Relaxed structures: TaV2

One point defect at a time was put into TaV2: V vacancy; Ta vacancy. The perfect cell has 24 atoms. Its lattice was held, and the atoms relaxed.

A neutral V vacancy in TaV2 (Fd-3m), 24-atom cell, relaxed in PBEsol (Quantum ESPRESSO):
{"group": "R-3m", "cell": {"a": 9.966, "c": 12.206}, "sites": [["Ta", "6c", 0, 0, 0.13], ["Ta", "18h", 0.0118, 0.5059, 0.8771], ["V", "9d", 0, 0.5, 0.5], ["V", "18f", 0, 0.2519, 0], ["V", "18h", 0.0821, 0.1642, 0.6528]]}

A neutral Ta vacancy in TaV2 (Fd-3m), 24-atom cell, relaxed in PBEsol (Quantum ESPRESSO):
{"group": "P-43m", "cell": {"a": 7.047}, "sites": [["Ta", "3c", 0, 0.5, 0.5], ["Ta", "4e", 0.2558, 0.2558, 0.7442], ["V", "4e", 0.374, 0.374, 0.374], ["V", "12i", 0.1263, 0.1263, 0.3782]]}
